Relaxed structures: CrAu2

In CrAu2, every Au atom was replaced by Co, Ru, Pd or Ir. Each began in the structure of CrAu2, and the atoms and the lattice relaxed within its symmetry.

CrAu2 (Fmmm), spin-polarized, relaxed in PBEsol (our DFT code):
{"group": "Fmmm", "cell": {"a": 3.968, "b": 4.004, "c": 12.016}, "sites": [["Au", "8i", 0, 0, 0.1586], ["Cr", "4b", 0, 0, 0.5]]}

CrAu2 (Fmmm), spin-polarized, relaxed in LDA (VASP):
{"group": "Fmmm", "cell": {"a": 3.912, "b": 3.935, "c": 11.984}, "sites": [["Au", "8i", 0, 0, 0.1578], ["Cr", "4b", 0, 0, 0.5]]}

CrAu2 (Fmmm), spin-polarized, relaxed in MS-B86bl (VASP):
{"group": "Fmmm", "cell": {"a": 4.017, "b": 4.065, "c": 11.983}, "sites": [["Au", "8i", 0, 0, 0.16], ["Cr", "4b", 0, 0, 0.5]]}

CrAu2 (Fmmm), spin-polarized, relaxed in HSE06 (our DFT code):
{"group": "Fmmm", "cell": {"a": 4.035, "b": 4.123, "c": 12.215}, "sites": [["Au", "8i", 0, 0, 0.1609], ["Cr", "4b", 0, 0, 0.5]]}

CrCo2 (started in Fmmm), relaxed in PBEsol (our DFT code) (doubtful: it relaxed to a cell whose proportions differ from the given one's by over 8%):
{"group": "I4/mmm", "cell": {"a": 2.442, "c": 10.34}, "sites": [["Co", "4e", 0, 0, 0.1662], ["Cr", "2b", 0, 0, 0.5]]}

CrCo2 (Fmmm), relaxed in HSE06 (our DFT code):
{"group": "Fmmm", "cell": {"a": 3.457, "b": 3.46, "c": 10.228}, "sites": [["Co", "8i", 0, 0, 0.3346], ["Cr", "4a", 0, 0, 0]]}

CrRu2 (I4/mmm), relaxed in PBEsol (our DFT code):
{"group": "I4/mmm", "cell": {"a": 2.64, "c": 10.988}, "sites": [["Cr", "2a", 0, 0, 0], ["Ru", "4e", 0, 0, 0.3389]]}

CrRu2 (started in I4/mmm), relaxed in HSE06 (our DFT code):
{"group": "Fmmm", "cell": {"a": 3.703, "b": 3.708, "c": 11.082}, "sites": [["Cr", "4b", 0, 0, 0.5], ["Ru", "8i", 0, 0, 0.1625]]}

CrIr2 (started in Fmmm), relaxed in PBEsol (our DFT code) (doubtful: it relaxed to a cell whose proportions differ from the given one's by over 8%):
{"group": "I4/mmm", "cell": {"a": 2.668, "c": 11.083}, "sites": [["Cr", "2b", 0, 0, 0.5], ["Ir", "4e", 0, 0, 0.158]]}

CrIr2 (Fmmm), relaxed in LDA (VASP):
{"group": "Fmmm", "cell": {"a": 3.76, "b": 3.762, "c": 11.032}, "sites": [["Cr", "4b", 0, 0, 0.5], ["Ir", "8i", 0, 0, 0.1575]]}

CrIr2 (Fmmm), relaxed in MS-B86bl (VASP):
{"group": "Fmmm", "cell": {"a": 3.766, "b": 3.769, "c": 11.072}, "sites": [["Cr", "4b", 0, 0, 0.5], ["Ir", "8i", 0, 0, 0.1584]]}

CrIr2 (Fmmm), relaxed in HSE06 (our DFT code):
{"group": "Fmmm", "cell": {"a": 3.773, "b": 3.776, "c": 11.024}, "sites": [["Cr", "4a", 0, 0, 0], ["Ir", "8i", 0, 0, 0.3427]]}

CrRu2 (Cmmm), held on the lattice of CrAu2, spin-polarized, relaxed in r2SCAN (our DFT code):
{"group": "Cmmm", "cell": {"a": 4.077, "b": 11.934, "c": 4.125}, "sites": [["Cr", "2b", 0, 0.5, 0], ["Cr", "2d", 0, 0, 0.5], ["Ru", "4i", 0, 0.1836, 0], ["Ru", "4j", 0, 0.3165, 0.5]]}

CrRu2 (started in Cmmm), held on the lattice of CrAu2, spin-polarized, relaxed in PBEsol (our DFT code):
{"group": "Fmmm", "cell": {"a": 3.968, "b": 4.004, "c": 12.015}, "sites": [["Cr", "4a", 0, 0, 0], ["Ru", "8i", 0, 0, 0.3199]]}
